Relaxed structures from a DFT study of Ge on Cu's site in Cu2O (Pn-3m)

They can include metastable forms and reference structures, such as a clean host or a free molecule. Learned potentials proposed many of the starting structures, and made any amorphous part.

A periodic cell (Cu79GeO40, charge -1), relaxed in r2SCAN:
120
Lattice="4.2466 8.4931 8.4931 8.4931 -4.2466 8.4931 4.2466 8.4931 -8.4931" pbc="T T T"
O 4.523 8.129 -7.049
Cu 6.267 6.399 -4.308
Cu 6.381 10.638 -4.32
O 5.268 9.55 -3.294
O 5.334 5.263 -3.171
Cu 6.335 8.522 -2.192
Cu 8.437 10.612 -2.178
Cu 6.415 4.259 -2.068
Cu 4.248 6.311 -2.099
Cu 8.447 6.388 -2.135
Cu 2.073 4.109 -2.022
O 7.388 7.473 -1.09
O 7.423 11.701 -1.09
O 3.205 3.095 -1.004
Ge 0.254 0.486 -0.118
Cu 6.424 2.174 0.05
Cu 4.284 4.209 -0.003
Cu 6.359 6.383 -0.01
Cu 10.764 6.367 0.015
Cu 4.268 8.468 0.002
Cu 8.493 8.475 -0.008
Cu 6.382 10.609 -0.032
Cu 8.477 12.734 0.011
Cu 8.667 4.229 0.084
Cu 10.601 10.59 0.073
Cu 2.198 2.246 0.406
O 5.356 9.524 1.048
O 5.303 1.135 1.068
O 9.829 5.225 1.124
O 5.338 5.292 1.069
O 9.6 9.44 1.109
O 9.547 13.764 1.079
Cu 13.227 6.586 1.987
Cu 2.091 0.517 2.054
Cu 8.506 2.115 2.147
Cu 6.408 4.242 2.143
Cu 4.24 6.34 2.128
Cu 8.663 6.269 2.109
Cu 10.693 8.343 2.123
Cu 6.425 8.429 2.08
Cu 8.525 10.534 2.135
Cu 6.406 12.722 2.104
Cu 4.156 2.129 2.177
Cu 2.2 4.322 2.189
Cu 10.57 12.694 2.159
Cu 10.644 4.066 2.342
Cu 8.414 14.695 2.263
O 2.927 -0.959 3.049
O 11.794 7.232 3.101
O 7.512 7.334 3.092
O 7.428 3.156 3.233
O 7.449 11.623 3.163
O 11.627 11.642 3.237
O 3.303 3.346 3.341
O 11.552 2.903 3.471
Cu 4.06 0.009 4.134
Cu 6.301 2.09 4.231
Cu 10.698 6.235 4.2
Cu 8.505 8.408 4.217
Cu 12.726 8.379 4.217
Cu 6.375 10.55 4.194
Cu 8.516 12.712 4.221
Cu 8.371 -0.111 4.266
Cu 8.511 4.228 4.277
Cu 6.433 6.405 4.26
Cu 10.582 10.549 4.283
Cu 12.684 12.72 4.286
Cu 12.634 4.094 4.373
Cu 4.343 4.384 4.405
Cu 10.447 1.908 4.497
O 5.178 1.012 5.221
O 9.551 5.324 5.342
O 5.281 9.539 5.262
O 9.526 9.466 5.33
O 13.71 9.525 5.294
O 13.759 13.799 5.316
O 9.349 0.848 5.497
O 5.38 5.476 5.451
Cu 8.388 -2.027 6.17
Cu 6.263 0.018 6.33
Cu 12.725 6.337 6.325
Cu 10.61 4.245 6.402
Cu 8.499 6.403 6.406
Cu 10.623 8.436 6.389
Cu 6.317 8.484 6.398
Cu 14.817 8.508 6.363
Cu 8.477 10.538 6.397
Cu 12.738 10.633 6.404
Cu 14.825 12.74 6.386
Cu 8.378 2.05 6.488
Cu 6.393 4.332 6.481
Cu 4.242 6.495 6.481
O 7.408 -0.979 7.367
O 11.682 3.163 7.446
O 7.402 3.205 7.527
O 11.698 7.385 7.452
O 7.419 7.452 7.475
O 11.761 11.742 7.512
O 15.935 11.825 7.547
Cu 8.529 -0.05 8.532
Cu 10.607 2.141 8.531
Cu 6.412 6.283 8.497
Cu 10.589 6.386 8.541
Cu 12.751 8.487 8.493
Cu 14.887 10.667 8.537
Cu 8.462 4.285 8.588
Cu 8.41 8.572 8.561
O 9.556 1.088 9.599
O 9.504 5.383 9.649
O 13.817 9.552 9.556
Cu 12.739 6.324 10.574
Cu 8.336 6.457 10.611
Cu 10.577 8.495 10.573
Cu 8.478 2.138 10.652
Cu 10.562 4.261 10.661
O 11.619 7.373 11.59
O 11.636 3.148 11.671
Cu 12.722 4.227 12.689
Cu 10.571 6.345 12.712
Cu 10.566 2.097 12.754

A periodic cell (Cu79GeO40, atomic moments summing to 0.8 μB), relaxed in r2SCAN:
120
Lattice="4.2466 8.4931 8.4931 8.4931 -4.2466 8.4931 4.2466 8.4931 -8.4931" pbc="T T T"
Cu 6.364 6.405 -4.289
Cu 4.241 8.484 -4.276
Cu 6.379 10.633 -4.239
O 5.309 5.353 -3.214
O 5.3 9.549 -3.209
Cu 2.163 4.277 -2.129
Cu 6.344 4.275 -2.146
Cu 4.252 6.398 -2.133
Cu 8.436 6.441 -2.136
Cu 6.357 8.512 -2.116
Cu 8.481 10.639 -2.106
O 3.224 3.219 -1.072
O 7.389 7.451 -1.022
O 7.44 11.709 -1.029
Cu 4.24 4.291 0.019
Cu 8.405 4.269 -0.002
Ge 12.547 4.38 0.022
Cu 10.656 6.319 -0.004
Cu 4.261 8.516 0.012
Cu 8.47 8.515 0.006
Cu 6.389 10.627 0.021
Cu 8.558 12.75 0.006
Cu 2.203 2.262 0.112
Cu 6.339 6.397 0.055
O 5.284 1.042 1.047
O 9.532 9.599 1.034
O 9.673 13.83 0.978
O 5.269 5.344 1.114
O 9.49 5.312 1.051
O 5.328 9.563 1.08
O 1.124 1.292 1.22
Cu 10.634 4.232 2.031
Cu 4.241 2.12 2.123
Cu 8.488 2.11 2.123
Cu 6.344 4.261 2.138
Cu 8.441 6.36 2.129
Cu 10.545 8.53 2.127
Cu 8.476 10.624 2.137
Cu 10.674 12.769 2.069
Cu 8.558 14.849 2.051
Cu 2.184 0.144 2.183
Cu 4.222 6.409 2.181
Cu 6.364 8.501 2.164
Cu 6.398 12.722 2.154
Cu 12.777 6.552 2.276
O 11.714 3.183 3.099
O 3.203 -1.042 3.152
O 3.21 3.206 3.205
O 7.409 3.17 3.163
O 7.407 7.419 3.22
O 7.427 11.653 3.24
O 11.646 11.669 3.18
O 11.56 7.502 3.253
Cu 4.243 0.024 4.237
Cu 8.539 0.035 4.249
Cu 6.352 2.128 4.25
Cu 10.66 2.139 4.192
Cu 8.477 4.21 4.233
Cu 8.499 12.756 4.244
Cu 12.681 12.793 4.195
Cu 4.264 4.258 4.278
Cu 6.358 6.361 4.294
Cu 10.556 6.368 4.28
Cu 4.287 8.527 4.305
Cu 8.461 8.482 4.283
Cu 12.683 8.526 4.286
Cu 6.384 10.6 4.335
Cu 10.588 10.622 4.256
O 13.703 13.94 5.204
O 5.292 1.076 5.324
O 9.614 1.094 5.292
O 9.532 5.254 5.311
O 9.546 9.541 5.317
O 13.792 9.558 5.315
O 5.306 5.309 5.369
O 5.361 9.521 5.424
Cu 14.638 12.712 6.185
Cu 4.105 6.326 6.323
Cu 6.378 0.023 6.371
Cu 8.528 2.119 6.361
Cu 6.385 4.205 6.36
Cu 10.622 4.229 6.376
Cu 8.475 6.275 6.428
Cu 12.755 6.369 6.361
Cu 10.617 8.492 6.378
Cu 14.853 8.497 6.387
Cu 8.493 10.601 6.379
Cu 12.692 10.615 6.355
Cu 8.527 -2.159 6.47
Cu 6.425 8.413 6.474
O 15.65 11.628 7.238
O 7.438 -1.028 7.439
O 7.471 3.179 7.425
O 11.7 3.198 7.449
O 11.696 7.432 7.423
O 11.623 11.684 7.414
O 7.431 7.274 7.542
Cu 14.697 10.561 8.374
Cu 8.483 0.053 8.497
Cu 10.626 2.146 8.511
Cu 6.38 2.155 8.49
Cu 8.562 4.206 8.49
Cu 10.627 6.37 8.481
Cu 5.712 7 8.472
Cu 8.505 8.397 8.51
Cu 12.744 8.477 8.512
Cu 10.583 10.601 8.476
O 9.565 1.083 9.573
O 9.577 5.306 9.553
O 13.806 9.519 9.594
Cu 8.499 2.139 10.63
Cu 10.648 4.286 10.641
Cu 8.534 6.378 10.619
Cu 12.771 6.387 10.631
Cu 10.621 8.506 10.607
Cu 10.632 0.036 10.651
O 11.685 3.246 11.743
O 11.727 7.485 11.67
Cu 10.598 2.145 12.748
Cu 10.607 6.456 12.691

A periodic cell (Cu79GeO40, charge +1), relaxed in r2SCAN:
120
Lattice="4.2466 8.4931 8.4931 8.4931 -4.2466 8.4931 4.2466 8.4931 -8.4931" pbc="T T T"
Cu 6.352 6.415 -4.263
Cu 6.38 10.622 -4.302
O 5.29 5.353 -3.204
O 5.352 9.596 -3.179
Cu 6.361 4.281 -2.157
Cu 4.23 6.395 -2.118
Cu 8.512 6.357 -2.095
Cu 6.403 8.513 -2.124
Cu 8.524 10.598 -2.136
Cu 6.4 12.761 -2.139
O 3.206 3.227 -1.091
O 7.442 7.433 -1.057
O 7.477 11.695 -1.097
Cu 2.142 2.102 -0.102
Cu 4.239 4.294 -0.01
Cu 8.376 4.273 0.041
Cu 10.536 6.294 0.049
Cu 6.358 6.388 0.005
Cu 8.484 8.489 0.03
Cu 6.391 10.649 -0.042
Cu 8.495 12.768 -0.002
Cu 10.587 10.606 0.071
Ge 12.132 4.253 0.561
O 1.045 0.99 0.884
O 5.311 1.065 1.025
O 5.305 9.611 1.015
O 5.303 5.324 1.076
O 9.523 9.538 1.127
O 9.479 13.885 1.084
O 9.407 5.306 1.153
Cu 2.16 0.041 2.039
Cu 4.233 2.111 2.078
Cu 8.496 2.153 2.096
Cu 6.353 4.251 2.148
Cu 4.242 6.391 2.129
Cu 12.948 6.462 2.084
Cu 6.338 8.576 2.128
Cu 8.454 10.657 2.127
Cu 10.566 12.81 2.121
Cu 8.385 6.441 2.161
Cu 10.629 8.48 2.154
Cu 8.437 14.961 2.169
Cu 10.317 4.269 2.434
O 3.181 3.193 3.126
O 11.744 7.396 3.146
O 7.391 11.764 3.148
O 3.164 -1.012 3.17
O 7.427 3.179 3.2
O 7.387 7.545 3.231
O 11.661 11.745 3.153
O 11.617 3.226 3.315
Cu 8.434 -0.025 4.241
Cu 4.269 4.214 4.2
Cu 6.381 6.39 4.249
Cu 10.656 6.37 4.227
Cu 12.744 8.499 4.233
Cu 6.35 10.685 4.219
Cu 10.637 10.671 4.236
Cu 8.467 12.806 4.215
Cu 4.26 -0.004 4.251
Cu 6.386 2.088 4.255
Cu 10.574 2.107 4.327
Cu 8.479 4.246 4.282
Cu 12.721 4.268 4.349
Cu 4.266 8.526 4.254
Cu 8.507 8.561 4.273
Cu 12.742 12.746 4.255
O 5.345 1.015 5.33
O 9.467 1.038 5.328
O 5.366 5.237 5.262
O 9.567 5.334 5.302
O 5.334 9.599 5.306
O 9.607 9.6 5.313
O 13.808 9.558 5.299
O 13.813 13.762 5.353
Cu 8.501 -2.065 6.338
Cu 4.385 6.366 6.332
Cu 6.44 8.503 6.294
Cu 8.515 10.656 6.346
Cu 14.954 12.689 6.323
Cu 6.359 -0.066 6.423
Cu 10.58 0.005 6.366
Cu 8.446 2.113 6.416
Cu 6.403 4.207 6.379
Cu 10.604 4.268 6.39
Cu 8.516 6.388 6.377
Cu 12.758 6.395 6.369
Cu 10.636 8.517 6.38
Cu 12.768 10.634 6.371
O 7.414 7.42 7.424
O 11.68 7.435 7.435
O 11.667 11.698 7.392
O 16.122 11.726 7.411
O 7.398 -1.147 7.5
O 7.417 3.17 7.512
O 11.66 3.196 7.451
Cu 14.909 10.523 8.259
Cu 8.455 -0.025 8.512
Cu 10.596 2.13 8.506
Cu 8.498 4.25 8.536
Cu 12.735 4.273 8.481
Cu 6.391 6.315 8.48
Cu 10.612 6.379 8.498
Cu 8.479 8.495 8.473
Cu 12.731 8.526 8.479
Cu 10.618 10.635 8.469
O 9.508 1.072 9.548
O 13.812 9.641 9.469
O 9.557 5.328 9.581
Cu 10.577 -0.003 10.583
Cu 8.473 2.155 10.617
Cu 10.615 4.253 10.634
Cu 8.482 6.398 10.625
Cu 12.724 6.396 10.588
Cu 10.59 8.487 10.601
Cu 14.83 8.566 10.561
O 11.691 3.206 11.699
O 11.629 7.406 11.667
Cu 10.621 2.149 12.752
Cu 10.597 6.339 12.754

A periodic cell (Cu35GeO18, charge +1), relaxed in r2SCAN:
54
Lattice="0 -4.2466 -8.4931 -8.4931 0 4.2466 -4.2466 8.4931 0" pbc="T T T"
Ge -0.036 -4.23 -8.472
O -3.209 1.072 -7.49
Cu -4.215 -2.128 -6.408
Cu -2.161 0.038 -6.392
Cu -4.235 2.166 -6.442
Cu -6.312 4.256 -6.432
O -5.263 -1.045 -5.364
O -1.109 -1.031 -5.336
O -9.554 3.227 -5.279
O -5.26 3.22 -5.347
Cu -4.237 0.046 -4.3
Cu -10.663 2.191 -4.254
Cu -6.321 2.151 -4.295
Cu -2.126 -2.098 -4.242
Cu -6.231 -2.028 -4.156
Cu -8.469 0.04 -4.237
Cu -2.122 2.121 -4.245
Cu -4.197 4.227 -4.237
Cu -8.454 4.261 -4.236
O -7.383 1.106 -3.222
O -3.226 1.106 -3.195
O -7.395 5.306 -3.175
O -7.278 -3.064 -3.065
Cu -2.243 -0.097 -2.217
Cu -6.366 0.013 -2.151
Cu -4.33 6.251 -2.217
Cu -8.44 2.112 -2.122
Cu -4.295 2.135 -2.118
Cu -6.361 4.232 -2.101
Cu -8.484 6.365 -2.13
Cu -8.38 -2.014 -2.045
Cu -10.475 4.341 -2.032
O -5.433 7.3 -1.199
O -5.327 -1.064 -1.087
O -9.506 3.139 -1.041
O -5.353 3.142 -1.02
Cu -6.487 6.281 -0.099
Cu -8.534 0.013 -0.018
Cu -4.284 -0.012 -0.017
Cu -2.077 2.061 0.012
Cu -4.264 4.211 -0.01
Cu -10.599 6.347 -0.016
Cu -6.419 2.097 0.05
Cu -8.492 4.208 0.056
O -3.192 1.023 1.033
O -7.483 1.026 1.098
O -11.609 5.268 1.071
O -7.47 5.31 1.111
Cu -10.565 4.211 2.145
Cu -6.372 4.25 2.122
Cu -6.428 -0.006 2.183
Cu -8.502 2.08 2.198
Cu -8.526 6.383 2.158
O -9.526 3.176 3.248

A periodic cell (Cu35GeO18, charge -1), relaxed in r2SCAN:
54
Lattice="0 -4.2466 -8.4931 -8.4931 0 4.2466 -4.2466 8.4931 0" pbc="T T T"
O -3.156 1.022 -7.218
Cu -4.175 2.69 -6.877
Cu -4.041 -2.155 -6.44
Cu -6.336 -0.015 -6.377
Cu -6.184 4.133 -6.369
Cu -2.082 -0.052 -6.224
O -5.189 -1.104 -5.455
O -9.743 3.194 -5.339
O -0.998 -1.089 -5.161
O -5.261 2.965 -5.24
Cu -8.552 -0.029 -4.373
Cu -4.203 -0.092 -4.272
Ge -12.701 4.247 -4.261
Cu -8.584 4.182 -4.302
Cu -4.241 4.154 -4.282
Cu -2.141 -2.198 -4.227
Cu -6.175 -2.017 -4.212
Cu -6.394 1.984 -4.219
Cu -10.744 2.137 -4.177
O -3.21 1.077 -3.258
O -7.508 0.939 -3.202
O -7.5 5.208 -3.225
O -7.18 -2.97 -3.026
Cu -4.372 6.289 -2.254
Cu -2.247 -0.097 -2.237
Cu -4.192 2.183 -2.177
Cu -6.324 0.019 -2.126
Cu -8.471 2.06 -2.119
Cu -6.358 4.239 -2.146
Cu -8.476 6.361 -2.131
Cu -8.324 -2.01 -1.982
Cu -10.447 4.354 -2.014
O -5.518 7.246 -1.201
O -5.159 3.308 -1.097
O -5.203 -0.97 -1.041
O -9.469 3.154 -1.034
Cu -1.945 2.096 -0.108
Cu -6.269 2.267 -0.067
Cu -8.429 0.114 0.015
Cu -4.109 0.053 0.028
Cu -10.592 2.12 -0.024
Cu -8.475 4.304 0.002
Cu -6.524 6.26 -0.04
Cu -10.562 6.452 -0.021
Cu -4.13 4.269 0.093
O -11.703 5.355 0.929
O -7.399 1.297 0.97
O -2.931 1.03 1.053
O -7.487 5.309 1.191
Cu -10.617 4.303 1.975
Cu -6.493 0.102 2.094
Cu -8.63 6.369 2.169
Cu -8.467 1.57 2.627
O -9.529 3.214 2.942

A periodic cell (Cu35GeO18, atomic moments summing to 0.7 μB), relaxed in r2SCAN:
54
Lattice="0 -4.2466 -8.4931 -8.4931 0 4.2466 -4.2466 8.4931 0" pbc="T T T"
O -3.254 1.075 -7.485
Cu -4.21 -2.143 -6.394
Cu -6.358 -0.003 -6.351
Cu -2.202 0.034 -6.41
Cu -4.253 2.217 -6.439
Cu -6.277 4.239 -6.419
O -5.23 -1.033 -5.351
O -1.145 -1.003 -5.336
O -9.53 3.241 -5.266
O -5.235 3.241 -5.281
Cu -4.235 0.072 -4.278
Cu -10.719 2.22 -4.271
Cu -6.336 2.184 -4.258
Cu -2.13 -2.086 -4.231
Cu -6.222 -2.014 -4.163
Cu -8.524 0.047 -4.232
Cu -8.465 4.295 -4.215
Cu -4.191 4.272 -4.182
O -7.436 1.134 -3.23
O -3.221 1.143 -3.19
O -7.292 -2.997 -3.06
O -7.401 5.336 -3.147
Cu -2.288 -0.084 -2.195
Cu -4.358 6.264 -2.191
Cu -4.264 -2.096 -2.12
Cu -8.423 -1.97 -2.06
Cu -6.414 0.058 -2.148
Cu -4.304 2.134 -2.101
Cu -8.488 2.156 -2.138
Cu -6.385 4.237 -2.081
Cu -10.49 4.397 -2.049
O -5.527 7.257 -1.199
O -5.366 -1.025 -1.102
O -9.541 3.183 -1.055
O -5.386 3.125 -1.008
Cu -6.536 6.257 -0.06
Cu -8.568 0.023 -0.009
Cu -4.319 -0.017 0.006
Cu -2.063 1.986 0.025
Cu -10.628 2.168 0.007
Cu -4.304 4.204 0.009
Cu -10.618 6.395 -0.009
Ge -4.277 8.484 0.004
Cu -6.433 2.063 0.061
Cu -8.52 4.216 0.059
O -7.512 1.014 1.112
O -3.216 0.975 1.067
O -11.602 5.325 1.104
O -7.495 5.269 1.151
Cu -6.458 -0.019 2.204
Cu -8.552 2.024 2.236
Cu -10.575 4.251 2.171
Cu -8.526 6.369 2.187
O -9.566 3.175 3.249

A periodic cell (Cu35GeO18, charge +1), relaxed in HSE06:
54
Lattice="0 -4.2466 -8.4931 -8.4931 0 4.2466 -4.2466 8.4931 0" pbc="T T T"
O -3.198 1.089 -7.426
Cu -6.402 0.048 -6.355
Cu -2.121 0.018 -6.372
Cu -4.274 2.14 -6.376
Cu -4.34 -2.072 -6.321
Cu -6.477 4.278 -6.344
O -1.024 -1.061 -5.35
O -5.362 -0.992 -5.257
O -9.56 3.195 -5.309
O -5.355 3.208 -5.348
Cu -2.077 -2.116 -4.27
Cu -6.379 2.137 -4.254
Cu -4.245 4.221 -4.291
Cu -8.477 4.251 -4.253
Cu -6.349 -2.137 -4.21
Cu -8.508 0.039 -4.228
Cu -4.255 0.04 -4.216
Cu -10.605 2.118 -4.247
Cu -2.119 2.103 -4.215
O -7.41 -3.303 -3.229
O -7.413 1.068 -3.174
O -7.376 5.301 -3.212
O -3.174 1.057 -3.135
Cu -2.11 -0.115 -2.189
Cu -4.17 6.311 -2.192
Cu -8.45 6.357 -2.164
Cu -8.354 -2.109 -2.09
Cu -6.354 -0.009 -2.136
Cu -8.473 2.109 -2.1
Cu -4.259 2.118 -2.089
Cu -10.566 4.184 -2.128
Cu -6.346 4.237 -2.117
O -5.266 -1.072 -1.11
O -5.183 7.382 -1.096
O -9.531 3.148 -1.022
O -5.332 3.167 -1.02
Cu -10.569 6.346 -0.069
Cu -6.334 6.33 -0.067
Cu -8.499 0.003 0.003
Cu -4.3 0.027 0.002
Cu -2.333 2.299 0.037
Cu -8.477 4.24 0.013
Cu -4.269 4.258 0.018
Ge -0.532 0.377 0.09
Cu -6.416 2.125 0.054
O -11.625 5.268 0.967
O -7.429 5.346 1.038
O -7.493 1.068 1.126
O -3.307 1.116 1.1
Cu -6.386 0.002 2.132
Cu -10.604 4.253 2.098
Cu -8.502 6.389 2.107
Cu -8.544 2.137 2.189
O -9.6 3.225 3.234

A periodic cell (Cu35GeO18, net moment 1 μB), relaxed in HSE06:
54
Lattice="0 -4.2466 -8.4931 -8.4931 0 4.2466 -4.2466 8.4931 0" pbc="T T T"
O -3.078 1.006 -7.471
Cu -4.199 -2.187 -6.362
Cu -6.299 -0.055 -6.356
Cu -4.163 2.074 -6.432
Cu -6.289 4.203 -6.434
Cu -2.058 0.006 -6.349
O -5.225 3.152 -5.375
O -5.236 -1.111 -5.302
O -9.485 3.043 -5.254
O -1.076 -1.008 -5.186
Cu -4.23 0.029 -4.276
Cu -6.298 2.113 -4.29
Cu -11.129 2.606 -4.266
Cu -4.211 4.208 -4.251
Cu -2.138 -2.141 -4.213
Cu -8.429 0.004 -4.226
Cu -8.45 4.15 -4.241
Cu -6.282 -2.071 -4.144
O -7.341 1.062 -3.191
O -3.231 1.16 -3.229
O -7.432 5.252 -3.187
O -7.349 -3.035 -3.013
Cu -2.27 -0.033 -2.232
Cu -4.33 6.271 -2.178
Cu -6.327 -0.01 -2.097
Cu -8.414 2.099 -2.134
Cu -4.267 2.164 -2.103
Cu -6.364 4.21 -2.11
Cu -10.525 4.31 -2.064
Cu -8.491 6.322 -2.12
Cu -8.434 -2.006 -1.966
O -5.504 7.319 -1.235
O -9.487 3.151 -1.089
O -5.302 -1.112 -1.042
O -5.318 3.18 -1.003
Cu -6.454 6.279 -0.075
Cu -4.254 -0.04 0.014
Ge -0.061 0.041 -0.008
Cu -2.004 2.026 0.013
Cu -10.588 2.146 -0.027
Cu -8.448 4.18 0.018
Cu -4.181 4.203 0.014
Cu -10.596 6.325 0.04
Cu -8.444 0.015 0.089
Cu -6.323 2.085 0.077
O -3.164 1.009 1.052
O -11.651 5.249 1.094
O -7.389 5.224 1.09
O -7.341 1.01 1.169
Cu -10.567 4.206 2.144
Cu -6.279 -0.099 2.197
Cu -8.416 2.069 2.206
Cu -8.453 6.259 2.16
O -9.483 3.18 3.208

A periodic cell (Cu35GeO18, charge -1), relaxed in HSE06:
54
Lattice="0 -4.2466 -8.4931 -8.4931 0 4.2466 -4.2466 8.4931 0" pbc="T T T"
O -3.12 1.043 -7.465
O -4.093 3.936 -7.166
Cu -4.151 -2.112 -6.363
Cu -2.069 -0.065 -6.432
Cu -4.289 1.983 -6.304
Cu -6.281 4.157 -6.233
O -0.981 -1.184 -5.451
O -5.357 -1.13 -5.379
O -9.521 3.205 -5.367
O -5.41 2.948 -5.095
Cu -2.062 -2.171 -4.329
Cu -8.531 -0.038 -4.271
Cu -4.286 -0.023 -4.342
Cu -10.555 2.09 -4.317
Cu -2.216 2.197 -4.336
Cu -4.333 4.172 -4.217
Cu -8.556 4.328 -4.242
Cu -6.545 2.002 -4.062
Cu -6.307 -1.992 -3.93
O -3.202 1.042 -3.271
O -7.433 5.383 -3.199
O -7.641 0.999 -3.016
Cu -8.06 -1.973 -2.277
Cu -2.122 0.012 -2.199
Cu -4.237 2.117 -2.18
Cu -10.638 4.75 -2.229
Cu -4.279 6.455 -2.215
Cu -4.249 -2.034 -2.097
Cu -8.681 2.216 -2.101
Cu -6.365 4.309 -2.149
Cu -6.346 0.044 -2.045
O -9.75 3.365 -1.153
O -5.272 3.23 -1.12
O -5.255 7.544 -1.073
O -5.144 -0.868 -0.928
Cu -8.487 -0.052 -0.131
Cu -6.346 2.143 -0.094
Cu -8.571 4.314 -0.097
Cu -6.327 6.415 -0.055
Cu -10.585 6.462 -0.071
Cu -1.999 2.2 -0.047
Cu -4.208 4.268 -0.034
Cu -4.035 0.135 0.117
O -7.433 1.055 0.911
O -11.745 5.39 0.924
O -7.413 5.307 0.963
O -2.917 1.147 1.159
Cu -8.525 2.224 1.872
Cu -6.333 0.007 2.011
Cu -6.366 4.218 2.033
Cu -10.679 4.341 2.002
Cu -8.432 6.397 2.06
O -9.568 3.265 3.005
Ge -8.188 0.358 3.99

A periodic cell (Cu35GeO18, charge +1), relaxed in DD-RSH-CAM:
54
Lattice="0 -4.2466 -8.4931 -8.4931 0 4.2466 -4.2466 8.4931 0" pbc="T T T"
O -3.201 1.083 -7.42
Cu -6.404 0.044 -6.358
Cu -2.118 0.012 -6.364
Cu -4.277 2.134 -6.374
Cu -4.344 -2.07 -6.325
Cu -6.497 4.279 -6.329
O -5.354 3.209 -5.35
O -1.015 -1.063 -5.338
O -5.368 -0.998 -5.258
O -9.564 3.196 -5.299
Cu -2.078 -2.113 -4.265
Cu -6.377 2.137 -4.254
Cu -4.245 4.225 -4.3
Cu -6.363 -2.17 -4.24
Cu -8.503 0.029 -4.231
Cu -4.259 0.029 -4.216
Cu -10.612 2.118 -4.243
Cu -2.113 2.097 -4.215
Cu -8.477 4.248 -4.241
O -7.441 -3.36 -3.276
O -7.414 1.063 -3.178
O -7.378 5.309 -3.202
O -3.171 1.045 -3.141
Cu -2.085 -0.104 -2.174
Cu -10.581 4.146 -2.152
Cu -4.135 6.34 -2.163
Cu -8.455 6.356 -2.156
Cu -8.369 -2.133 -2.096
Cu -6.353 -0.008 -2.142
Cu -8.469 2.104 -2.099
Cu -4.252 2.118 -2.103
Cu -6.344 4.244 -2.118
O -5.276 -1.077 -1.114
O -9.528 3.145 -1.023
O -5.322 3.173 -1.035
O -5.122 7.426 -1.036
Cu -10.573 6.342 -0.07
Cu -8.493 0.006 0.013
Cu -4.303 0.018 -0.005
Cu -6.407 2.129 0.042
Cu -2.342 2.307 0.033
Cu -8.478 4.243 0.009
Cu -4.273 4.264 0.015
Cu -6.307 6.342 -0.039
Ge -0.549 0.406 0.094
O -11.638 5.276 0.964
O -7.432 5.348 1.039
O -7.485 1.078 1.127
O -3.325 1.11 1.1
Cu -6.388 0.009 2.144
Cu -10.609 4.262 2.089
Cu -8.506 6.391 2.111
Cu -8.541 2.163 2.165
O -9.6 3.237 3.219

A periodic cell (Cu35GeO18, net moment 1 μB), relaxed in DD-RSH-CAM:
54
Lattice="0 -4.2466 -8.4931 -8.4931 0 4.2466 -4.2466 8.4931 0" pbc="T T T"
O -3.131 0.952 -7.399
Cu -4.143 -2.184 -6.39
Cu -4.196 2.085 -6.428
Cu -6.261 4.192 -6.415
Cu -2.085 -0.067 -6.322
Cu -6.321 -0.05 -6.35
O -5.228 -1.131 -5.354
O -5.238 3.134 -5.333
O -9.534 3.162 -5.324
O -1.067 -1.074 -5.185
Cu -4.244 -0.003 -4.294
Cu -6.326 2.105 -4.265
Cu -8.462 4.188 -4.263
Cu -4.2 4.208 -4.253
Cu -2.14 -2.189 -4.199
Cu -6.25 -2.064 -4.153
Cu -8.463 0.021 -4.227
Cu -11.013 2.466 -4.226
O -7.384 1.065 -3.181
O -3.222 1.09 -3.232
O -7.463 5.246 -3.156
O -7.292 -3.029 -2.997
Cu -2.246 -0.067 -2.212
Cu -4.329 6.276 -2.183
Cu -6.337 0.009 -2.101
Cu -8.446 2.101 -2.12
Cu -4.245 2.131 -2.143
Cu -6.363 4.202 -2.123
Cu -8.495 6.344 -2.097
Cu -8.413 -2.047 -1.962
Cu -10.511 4.298 -2.027
O -5.485 7.292 -1.199
O -5.277 3.173 -1.058
O -5.29 -1.061 -1.035
O -9.494 3.134 -1.046
Cu -4.209 -0.019 0.011
Cu -1.944 2.007 -0.001
Cu -10.598 2.12 -0.001
Cu -6.309 2.101 0.02
Cu -4.175 4.178 0.01
Cu -6.452 6.267 -0.038
Cu -10.582 6.367 0.034
Cu -8.464 0.001 0.068
Cu -8.473 4.186 0.053
O -3.084 1.005 1.037
O -7.383 1.074 1.103
O -7.425 5.241 1.124
O -11.651 5.287 1.065
Cu -8.481 6.335 2.143
Cu -6.402 -0.006 2.205
Cu -8.457 2.096 2.202
Cu -10.604 4.253 2.151
O -9.523 3.223 3.203
Ge -8.435 0.069 4.161

A periodic cell (Cu35GeO18, charge -1), relaxed in DD-RSH-CAM:
54
Lattice="0 -4.2466 -8.4931 -8.4931 0 4.2466 -4.2466 8.4931 0" pbc="T T T"
O -3.119 1.035 -7.469
O -4.123 3.945 -7.208
Cu -4.158 -2.106 -6.378
Cu -2.07 -0.057 -6.424
Cu -4.278 2.005 -6.307
Cu -6.273 4.172 -6.246
O -0.996 -1.162 -5.419
O -5.34 -1.113 -5.383
O -9.533 3.214 -5.356
O -5.405 2.97 -5.093
Cu -2.079 -2.153 -4.316
Cu -8.525 -0.034 -4.268
Cu -4.275 -0.014 -4.343
Cu -10.562 2.105 -4.299
Cu -2.197 2.199 -4.337
Cu -4.314 4.184 -4.233
Cu -8.551 4.328 -4.242
Cu -6.534 2.02 -4.066
Cu -6.327 -1.993 -3.942
O -3.198 1.056 -3.279
O -7.432 5.381 -3.196
O -7.626 1.013 -3.03
Cu -8.092 -1.997 -2.268
Cu -2.133 0.012 -2.212
Cu -4.236 2.127 -2.189
Cu -6.365 4.307 -2.152
Cu -10.667 4.707 -2.243
Cu -4.273 6.427 -2.217
Cu -4.241 -2.035 -2.095
Cu -8.658 2.214 -2.095
Cu -6.347 0.038 -2.05
O -5.265 3.238 -1.128
O -9.716 3.36 -1.137
O -5.266 7.526 -1.082
O -5.147 -0.885 -0.93
Cu -8.483 -0.032 -0.129
Cu -6.34 2.152 -0.107
Cu -8.554 4.315 -0.078
Cu -10.575 6.452 -0.056
Cu -2.011 2.198 -0.041
Cu -4.2 4.262 -0.039
Cu -6.333 6.409 -0.026
Cu -4.052 0.125 0.108
O -7.42 1.068 0.897
O -11.726 5.374 0.934
O -7.421 5.31 0.993
O -2.941 1.14 1.142
Cu -8.501 2.218 1.901
Cu -6.32 0.024 2.002
Cu -6.362 4.228 2.049
Cu -10.664 4.326 2.01
Cu -8.448 6.396 2.083
O -9.565 3.256 3.024
Ge -8.26 0.276 3.927
